MgRhCu2 (I4/mmm)

This crystal was modelled from MgAgCu2 (I4/mmm) by replacing Ag by Rh.

Structure relaxed by r2SCAN in our DFT code. Relaxed separately: the hybrid HSE06 (our DFT code).

Computing times, on virtual CPUs of a shared AMD EPYC server
Method | k-points | One run
r2SCAN (our DFT code) | 12×12×12 | 48 s on 1 CPU
TPSS (VASP) | 12×12×12 | not given
HSE06 (our DFT code) | 10×10×10 | 30 s on 6 CPUs
HISS+SOC (our DFT code) | 10×10×10 | 84 s on 16 CPUs
One run is the wall time to compute the 4-atom cell from scratch, at fixed geometry with those k-points, plus any analysis of its bands, orbitals and charges, which differs between methods.

The plasma energy is the unscreened one, from the bands' slopes on the Fermi surface, which was sampled on a fine grid of its own, and not on the k-mesh. It is not the plasmon's energy, which is shifted by transitions between bands. Among metals that have been measured, Drude fits to optical data mostly come within 10% of such values for simple and noble metals. They are up to about 40% lower for transition metals and their compounds, and lower still for strongly correlated ones. The mean over directions is a root mean square. The product ρλ of resistivity and mean free path follows from the Fermi surface alone, which was sampled on a fine grid of its own, and not on the k-mesh. It assumes one mean free path λ for all electrons, and gives neither ρ nor λ by itself. The smaller it is, the less resistivity a thin film's or wire's surfaces add. As a guide to real films it is rough: among metals that have been measured, fits to resistivity against thickness match it for some, and are larger for most, at times tenfold. The mean over directions is a harmonic one. HSE06 tends to make a metal's bands too wide and its moments too large, so a GGA is often nearer to measurement.

The crystal is tetragonal (I4/mmm). Its primitive cell in extended XYZ format, in Å:
4
Lattice="-1.9207 1.9207 3.6249 1.9207 -1.9207 3.6249 1.9207 1.9207 -3.6249" pbc="T T T"
Mg 0 0 0
Cu 0 1.921 1.812
Cu 1.921 0 1.812
Rh 0 0 3.625

Formation energy (eV/atom): r2SCAN gives −0.127, HSE06 gives −0.197
Volume per atom (Å³): r2SCAN gives 13.37, HSE06 gives 13.64
Drude plasma energy (mean over directions), in eV: r2SCAN gives 5.02
Resistivity times mean free path, ρλ (mean over directions), in 10⁻¹⁶ Ω m²: r2SCAN gives 10.42

It has no band gap in r2SCAN. It has none in HSE06 or HISS+SOC either.

At 0 K, PBEsol in the program GPAW finds no imaginary vibration at the zone centre.